Crystal record: SrMgAg2AlIn (C2/m)

This crystal was derived from SrMgAg2In2 (P-3m1) by replacing 50% of the In by Al in an ordered pattern.

The geometry is from r2SCAN (our DFT code, 500 eV cutoff) under symmetry constraints. Values from PBEsol (our DFT code), the machine-learned potential PET-MAD-S 1.6 and SOGGA (VASP) follow a separate relaxation.

Computing times, on virtual CPUs of a shared AMD EPYC server
Method | k-points | One run
r2SCAN (our DFT code) | 7×7×7 | 2 min on 2 CPUs
PBEsol (our DFT code) | 7×7×7 | 2.2 min on 1 CPU
SOGGA (VASP) | 7×7×7 | not given
r2SCAN+D4 (our DFT code) | 7×7×7 | 60 s on 2 CPUs
HSE06 (our DFT code) | 7×7×7 | 91 s on 16 CPUs
PET-MAD-S 1.6 | n/a | under 1 s on 1 CPU
One run is the wall time to compute the 12-atom cell from scratch, at fixed geometry with those k-points, plus any analysis of its bands, orbitals and charges, which differs between methods.

SOGGA is a GGA for solids, which keeps the gradient expansion to second order. The density of states is a broadened average over interpolated bands, and can be 20% or more from the value at the Fermi level itself.

The crystal is monoclinic (C2/m). Its primitive cell in extended XYZ format, in Å:
12
Lattice="-4.0155 0 -2.3184 -4.0214 0.0131 6.9652 4.0126 7.6108 -2.3133" pbc="T T T"
Mg -0.003 3.809 0.005
Mg -4.021 3.815 2.328
Sr -3.987 7.596 2.269
Sr -4.056 0.035 2.388
Ag -5.31 2.44 4.56
Ag -1.402 2.486 2.428
Ag -2.625 5.144 4.547
Ag -2.733 5.19 0.097
In -1.351 5.423 -2.296
In -2.67 2.195 -0.012
Al -1.326 5.26 2.297
Al -2.701 2.37 4.678

Property | r2SCAN | PBEsol | PET-MAD-S 1.6 | SOGGA
Formation energy (eV/atom) | −0.285 | −0.274 | −0.290 | −0.242
Volume per atom (Å³) | 23.67 | 22.99 | 23.49 | 22.80
Bulk modulus (GPa) | n/a | 53 | 49 | n/a
Density of states within 0.4 eV of E_F (states/eV per atom) | 0.38 | 0.42 | n/a | 0.42
Shear modulus (GPa) | n/a | 27 | 24 | n/a
Debye temperature from elasticity (K) | n/a | 255 | 240 | n/a

It has no band gap in r2SCAN. It has none in HSE06 either.

At 0 K, r2SCAN finds no imaginary vibration at the zone centre.